Crystal record: Lu4MnGe8 (Pmm2)

The starting structure is Materials Project mp-1222746.

Method
VASP relaxed the atoms and the lattice in PBE, with PBE PAW potentials (Mn_pv, Ge_d, Lu_3), a 520 eV cutoff, Gaussian smearing of 0.1 eV and 7×7×2 k-points along the computed cell's own vectors. The spins are collinear and spin–orbit coupling is left out, so no moment has an orbital part. An atom's moment is the part within a sphere round it, so the atoms' moments needn't add up to the cell's. In a test, such moments on V to Ni lay typically 0.2 to 0.4 μB from measured ordered moments. In a test, a search of spin orders like the one below ended with antiparallel spins for three in four known antiferromagnets, and with parallel ones for seven in eight ferromagnets.

Computing times, on virtual CPUs of a shared Intel Xeon server
Method | k-points | Work | Runs | Total CPU time
PBE (VASP) | 7×7×2 | 1 cell of 13 atoms, relaxed | 11 | 16 h
A total includes any relaxation, mostly from another method's geometry, and further runs for band edges, spin states, other properties or references, whose cells and meshes can differ.

The PBE formation energy is against the pure elements, each relaxed by the same method, and has no fitted corrections. In a test on known compounds, such values lay typically 0.05 eV per atom from measured enthalpies, and over 0.18 in one case of ten. It doesn't show whether the crystal is stable against other compounds.

Structure
The crystal is orthorhombic, Pmm2 (No. 25), with a = 3.956 Å, b = 4.117 Å, c = 15.728 Å. These and the sites are of the conventional cell, and the computed one has 13 atoms.

Element | Site | Position | Spin moment in PBE (μB)
Mn | 1a | 0, 0, 0.3132 | 2.17
Ge | 1a | 0, 0, 0.4638 | −0.02
Ge | 1b | 0, 1/2, 0.9400 | 0.01
Ge | 1d | 1/2, 1/2, 0.0513 | 0.00
Ge | 1c | 1/2, 0, 0.5716 | 0.02
Ge | 1b | 0, 1/2, 0.2377 | −0.02
Ge | 1a | 0, 0, 0.7511 | 0.00
Ge | 1c | 1/2, 0, 0.2311 | −0.03
Ge | 1d | 1/2, 1/2, 0.7559 | 0.02
Lu | 1a | 0, 0, 0.0978 | 0.00
Lu | 1b | 0, 1/2, 0.6100 | 0.05
Lu | 1d | 1/2, 1/2, 0.3975 | 0.04
Lu | 1c | 1/2, 0, 0.8971 | 0.01

Results
Property | Method and value
Net spin moment of the 13-atom cell | PBE gives 2.46 μB
Formation energy | PBE gives −0.504 eV/atom
Volume | PBE gives 19.70 Å³ per atom

In PBE the state given has parallel spins, and no gap or one of under 0.1 eV. Its spins started with sizes of 4 μB on Mn. The crystal was first relaxed from a start with parallel spins, and two other patterns of signs were then tried at that geometry. The first state is the one given. The nearest other had antiparallel spins that cancel, and lay within 1 meV per atom of Mn of it, above or below. So small a difference leaves the true order open. The relaxation kept the symmetry of the atoms and their starting spins. Any distortions of under 0.02 Å were then averaged out.